Relaxed structures: HfVMn

A uniaxial stress strained HfVMn along [001]. Positive strain is tensile. The atoms and the rest of the lattice relaxed, so that the only stress is the imposed one.

HfVMn (Imma), relaxed in WC (SIESTA):
{"group": "Imma", "cell": {"a": 4.987, "b": 5.079, "c": 6.973}, "sites": [["Hf", "4e", 0, 0.25, 0.6219], ["Mn", "4c", 0.25, 0.25, 0.25], ["V", "4a", 0, 0, 0]]}

HfVMn (Imma), -2% uniaxial strain along [001], relaxed in PBE (GPAW):
{"group": "Imma", "cell": {"a": 5.067, "b": 5.178, "c": 6.914}, "sites": [["Hf", "4e", 0, 0.25, 0.621], ["Mn", "4c", 0.25, 0.25, 0.25], ["V", "4a", 0, 0, 0]]}

HfVMn (Imma), -2% uniaxial strain along [001], relaxed in WC (SIESTA):
{"group": "Imma", "cell": {"a": 5.02, "b": 5.121, "c": 6.835}, "sites": [["Hf", "4e", 0, 0.25, 0.6208], ["Mn", "4c", 0.25, 0.25, 0.25], ["V", "4a", 0, 0, 0]]}

HfVMn (Imma), -1% uniaxial strain along [001], relaxed in PBE (GPAW):
{"group": "Imma", "cell": {"a": 5.05, "b": 5.157, "c": 6.984}, "sites": [["Hf", "4e", 0, 0.25, 0.6215], ["Mn", "4c", 0.25, 0.25, 0.25], ["V", "4a", 0, 0, 0]]}

HfVMn (Imma), -1% uniaxial strain along [001], relaxed in WC (SIESTA):
{"group": "Imma", "cell": {"a": 5.003, "b": 5.099, "c": 6.905}, "sites": [["Hf", "4e", 0, 0.25, 0.6214], ["Mn", "4c", 0.25, 0.25, 0.25], ["V", "4a", 0, 0, 0]]}

HfVMn (Imma), +1% uniaxial strain along [001], relaxed in PBE (GPAW):
{"group": "Imma", "cell": {"a": 5.021, "b": 5.112, "c": 7.126}, "sites": [["Hf", "4e", 0, 0.25, 0.6225], ["Mn", "4c", 0.25, 0.25, 0.25], ["V", "4a", 0, 0, 0]]}

HfVMn (Imma), +1% uniaxial strain along [001], relaxed in WC (SIESTA):
{"group": "Imma", "cell": {"a": 4.971, "b": 5.057, "c": 7.045}, "sites": [["Hf", "4e", 0, 0.25, 0.6224], ["Mn", "4c", 0.25, 0.25, 0.25], ["V", "4a", 0, 0, 0]]}

HfVMn (Imma), +2% uniaxial strain along [001], relaxed in PBE (GPAW):
{"group": "Imma", "cell": {"a": 5.008, "b": 5.09, "c": 7.196}, "sites": [["Hf", "4e", 0, 0.25, 0.3769], ["Mn", "4d", 0.25, 0.25, 0.75], ["V", "4a", 0, 0, 0]]}

HfVMn (Imma), +2% uniaxial strain along [001], relaxed in WC (SIESTA):
{"group": "Imma", "cell": {"a": 4.957, "b": 5.034, "c": 7.114}, "sites": [["Hf", "4e", 0, 0.25, 0.3771], ["Mn", "4d", 0.25, 0.25, 0.75], ["V", "4a", 0, 0, 0]]}

HfVMn (Imma), +2% uniaxial strain along [001], other dimensions held, relaxed in PBE (GPAW):
{"group": "Imma", "cell": {"a": 5.035, "b": 5.134, "c": 7.196}, "sites": [["Hf", "4e", 0, 0.25, 0.3773], ["Mn", "4d", 0.25, 0.25, 0.75], ["V", "4a", 0, 0, 0]]}

HfVMn (Imma), +2% uniaxial strain along [001], other dimensions held, relaxed in WC (SIESTA):
{"group": "Imma", "cell": {"a": 4.986, "b": 5.079, "c": 7.114}, "sites": [["Hf", "4e", 0, 0.25, 0.6226], ["Mn", "4c", 0.25, 0.25, 0.25], ["V", "4a", 0, 0, 0]]}
